Relaxed structures: ScInGa2O6

Shear strain was applied to ScInGa2O6 between [0001] and [1-100]. The strain is the decrease of the right angle between them, in hundredths of a radian. Only the atoms relaxed in the strained cells.

ScInGa2O6 (P-3m1), relaxed in PBE (VASP):
{"group": "P-3m1", "cell": {"a": 3.349, "c": 12.041}, "sites": [["Ga", "2d", "1/3", "2/3", 0.2552], ["In", "1a", 0, 0, 0], ["O", "2c", 0, 0, 0.2568], ["O", "2d", "1/3", "2/3", 0.0895], ["O", "2d", "1/3", "2/3", 0.4189], ["Sc", "1b", 0, 0, 0.5]]}

ScInGa2O6 (P-3m1), +1.5% shear strain between [0001] and [1-100], relaxed in PBE (VASP):
{"group": "C2/m", "cell": {"a": 5.8, "b": 3.348, "c": 12.043, "beta": 90.86}, "sites": [["Ga", "4i", 0.166, 0.5, 0.2552], ["In", "2a", 0, 0, 0], ["O", "4i", 0.0006, 0, 0.7432], ["O", "4i", 0.1655, 0.5, 0.4188], ["O", "4i", 0.1673, 0.5, 0.0895], ["Sc", "2c", 0, 0, 0.5]]}

ScInGa2O6 (P-3m1), +3% shear strain between [0001] and [1-100], relaxed in PBE (VASP):
{"group": "C2/m", "cell": {"a": 5.8, "b": 3.348, "c": 12.044, "beta": 91.72}, "sites": [["Ga", "4i", 0.1655, 0.5, 0.2552], ["In", "2a", 0, 0, 0], ["O", "4i", 0.0011, 0, 0.7431], ["O", "4i", 0.1644, 0.5, 0.4188], ["O", "4i", 0.1679, 0.5, 0.0896], ["Sc", "2c", 0, 0, 0.5]]}

ScInGa2O6 (P-3m1), +4.5% shear strain between [0001] and [1-100], relaxed in PBE (VASP):
{"group": "C2/m", "cell": {"a": 5.801, "b": 3.348, "c": 12.045, "beta": 92.58}, "sites": [["Ga", "4i", 0.165, 0.5, 0.2552], ["In", "2a", 0, 0, 0], ["O", "4i", 0.0014, 0, 0.7431], ["O", "4i", 0.1632, 0.5, 0.4188], ["O", "4i", 0.1685, 0.5, 0.0896], ["Sc", "2c", 0, 0, 0.5]]}
